Computed properties of Fe2Pt3Ni (P2/m)

The starting structure is that of FePt (P4/mmm), with 1/3 of the Fe replaced by Ni in one ordered arrangement.

VASP relaxed the cell in PBE, with PBE PAW potentials (Fe, Ni, Pt), a 450 eV cutoff, Gaussian smearing of 0.1 eV. A copy was also relaxed with the machine-learned potential SevenNet-0.

Computing times, on virtual CPUs of a shared server
Method | k-points | One run
PBE (VASP) | 8×13×5 | 2.1 min on 4 CPUs
SevenNet-0 | n/a | under 1 s on 1 CPU
One run is the wall time to compute the 6-atom cell from scratch, at fixed geometry with those k-points, plus any analysis of its bands, orbitals and charges, which differs between methods.

The density of states is a broadened average over interpolated bands, and can be 20% or more from the value at the Fermi level itself. Bulk Fe2Pt3Ni was computed with parallel spins. At its relaxed geometry under PBE, one antiparallel start ends about 30 meV per magnetic atom higher, and no other order was tried.

The crystal is monoclinic (P2/m). Its primitive cell in fractional coordinates:
a, b, c = 4.617, 2.726, 6.594 Å; α, β, γ = 90°, 91.85°, 90°
Fe 0.6751 0 0.3329
Fe 0.3249 0 0.6671
Ni 0 0 0
Pt 0.1725 0.5 0.3343
Pt 0.8275 0.5 0.6657
Pt 0.5 0.5 0

At 0 K, SevenNet-0 finds no imaginary vibration in a supercell of 48 atoms.

Property | PBE | SevenNet-0
Formation energy (eV/atom) | −0.194 | −0.153
Spin moment per atom (μB) | 1.30 | n/a
Volume per atom (Å³) | 13.83 | 13.75
Bulk modulus (GPa) | n/a | 172
Density of states at E_F (states/eV per atom) | 0.96 | n/a

It has no band gap in PBE, and the states at the Fermi level are mainly Fe d, Ni d and Pt d. The force field EAM disagrees on the volume per atom, giving 12.75 Å³.